Relaxed structures: Ti6Ni7Al16

One point defect at a time was put into Ti6Ni7Al16: Al vacancy (12-fold site); Ni-on-Ti antisite; Ni vacancy (site 2 of 2). The perfect cell has 29 atoms. Its lattice was held, and the atoms relaxed.

A neutral Al vacancy (12-fold site) in Ti6Ni7Al16 (Fm-3m), 29-atom cell, relaxed in r2SCAN:
{"group": "R3m", "cell": {"a": 8.297, "c": 20.324}, "sites": [["Al", "3a", 0, 0, 0.1176], ["Al", "3a", 0, 0, 0.3379], ["Al", "3a", 0, 0, 0.8817], ["Al", "9b", 0.0172, 0.5086, 0.6275], ["Al", "9b", 0.1001, 0.55, 0.8871], ["Al", "9b", 0.168, 0.336, 0.7035], ["Al", "9b", 0.2139, 0.4277, 0.4471], ["Ni", "3a", 0, 0, 0.0011], ["Ni", "9b", 0.0014, 0.5007, 0.4994], ["Ni", "9b", 0.1671, 0.3342, 0.3328], ["Ti", "9b", 0.0997, 0.5499, 0.2302], ["Ti", "9b", 0.2106, 0.4212, 0.1057]]}

A neutral Al vacancy (12-fold site) in Ti6Ni7Al16 (Fm-3m), 29-atom cell, relaxed in PBEsol:
{"group": "R3m", "cell": {"a": 8.283, "c": 20.289}, "sites": [["Al", "3a", 0, 0, 0.1176], ["Al", "3a", 0, 0, 0.3388], ["Al", "3a", 0, 0, 0.8819], ["Al", "9b", 0.0171, 0.5086, 0.6275], ["Al", "9b", 0.098, 0.549, 0.8868], ["Al", "9b", 0.1673, 0.3345, 0.7032], ["Al", "9b", 0.213, 0.4261, 0.4475], ["Ni", "3a", 0, 0, 0.0013], ["Ni", "9b", 0.0012, 0.5006, 0.4994], ["Ni", "9b", 0.1671, 0.3342, 0.3326], ["Ti", "9b", 0.1021, 0.5511, 0.2301], ["Ti", "9b", 0.211, 0.422, 0.1058]]}

A neutral Ni-on-Ti antisite in Ti6Ni7Al16 (Fm-3m), 29-atom cell, relaxed in r2SCAN:
{"group": "I4mm", "cell": {"a": 8.297, "c": 11.734}, "sites": [["Al", "8d", 0, 0.2355, 0.1141], ["Al", "8d", 0, 0.2469, 0.8731], ["Al", "8d", 0, 0.2767, 0.3382], ["Al", "8d", 0, 0.3274, 0.656], ["Ni", "2a", 0, 0, 0.4392], ["Ni", "2a", 0, 0, 0.9881], ["Ni", "4b", 0, 0.5, 0.4907], ["Ni", "8c", 0.2455, 0.2455, 0.7419], ["Ti", "2a", 0, 0, 0.6782], ["Ti", "8c", 0.2024, 0.2024, 0.5049]]}

A neutral Ni-on-Ti antisite in Ti6Ni7Al16 (Fm-3m), 29-atom cell, relaxed in PBEsol:
{"group": "I4mm", "cell": {"a": 8.283, "c": 11.714}, "sites": [["Al", "8d", 0, 0.2352, 0.1143], ["Al", "8d", 0, 0.2476, 0.8726], ["Al", "8d", 0, 0.2723, 0.3392], ["Al", "8d", 0, 0.3257, 0.6546], ["Ni", "2a", 0, 0, 0.4437], ["Ni", "2a", 0, 0, 0.9873], ["Ni", "4b", 0, 0.5, 0.4902], ["Ni", "8c", 0.2455, 0.2455, 0.7418], ["Ti", "2a", 0, 0, 0.6786], ["Ti", "8c", 0.2041, 0.2041, 0.5049]]}

A neutral Ni vacancy (site 2 of 2) in Ti6Ni7Al16 (Fm-3m), 29-atom cell, relaxed in r2SCAN:
{"group": "Immm", "cell": {"a": 8.297, "b": 8.297, "c": 11.734}, "sites": [["Al", "8l", 0, 0.2391, 0.1212], ["Al", "8l", 0, 0.3302, 0.3445], ["Al", "8m", 0.1724, 0.5, 0.1656], ["Al", "8m", 0.2327, 0, 0.1199], ["Ni", "2a", 0, 0, 0], ["Ni", "2d", 0, 0.5, 0], ["Ni", "8k", 0.25, 0.25, 0.25], ["Ti", "4i", 0, 0, 0.3131], ["Ti", "8n", 0.1859, 0.1743, 0.5]]}

A neutral Ni vacancy (site 2 of 2) in Ti6Ni7Al16 (Fm-3m), 29-atom cell, relaxed in PBEsol:
{"group": "Immm", "cell": {"a": 8.283, "b": 8.283, "c": 11.714}, "sites": [["Al", "8l", 0, 0.239, 0.1213], ["Al", "8l", 0, 0.3291, 0.3461], ["Al", "8m", 0.1739, 0.5, 0.1649], ["Al", "8m", 0.2329, 0, 0.1197], ["Ni", "2a", 0, 0, 0], ["Ni", "2d", 0, 0.5, 0], ["Ni", "8k", 0.25, 0.25, 0.25], ["Ti", "4i", 0, 0, 0.3132], ["Ti", "8n", 0.1848, 0.1727, 0.5]]}
